Relaxed structures: IrV

Films of IrV with (110) faces were cut to different thicknesses. Each has the bulk's composition, and bare surfaces. The in-plane lattice was held at the bulk's, and all atoms relaxed.

The (110) surface of IrV (P4/mmm), 5.8 Å film, relaxed in PBEsol (VASP):
6
Lattice="3.6392 0 0 0 3.8469 0 0 0 16.8497" pbc="T T F"
V 1.82 0 6.61
Ir 0 1.923 6.564
Ir 0 0 8.425
V 1.82 1.923 8.425
V 1.82 0 10.24
Ir 0 1.923 10.286

The (110) surface of IrV (P4/mmm), 7.7 Å film, relaxed in PBEsol (VASP):
8
Lattice="3.6392 0 0 0 3.8469 0 0 0 18.7746" pbc="T T F"
V 1.82 0 6.607
Ir 0 1.923 6.562
Ir 0 0 8.435
V 1.82 1.923 8.432
V 1.82 0 10.342
Ir 0 1.923 10.34
Ir 0 0 12.212
V 1.82 1.923 12.168

The (110) surface of IrV (P4/mmm), 9.6 Å film, relaxed in PBEsol (VASP):
10
Lattice="3.6392 0 0 0 3.8469 0 0 0 20.6994" pbc="T T F"
V 1.82 0 6.644
Ir 0 1.923 6.563
Ir 0 0 8.436
V 1.82 1.923 8.42
V 1.82 0 10.35
Ir 0 1.923 10.35
Ir 0 0 12.264
V 1.82 1.923 12.279
V 1.82 0 14.056
Ir 0 1.923 14.137

The (110) surface of IrV (P4/mmm), 11.5 Å film, relaxed in PBEsol (VASP):
12
Lattice="3.6392 0 0 0 3.8469 0 0 0 22.6243" pbc="T T F"
Ir 0 1.923 6.562
V 1.82 0 6.657
Ir 0 0 8.434
V 1.82 1.923 8.438
V 1.82 0 10.334
Ir 0 1.923 10.351
Ir 0 0 12.273
V 1.82 1.923 12.29
V 1.82 0 14.187
Ir 0 1.923 14.19
V 1.82 1.923 15.968
Ir 0 0 16.063
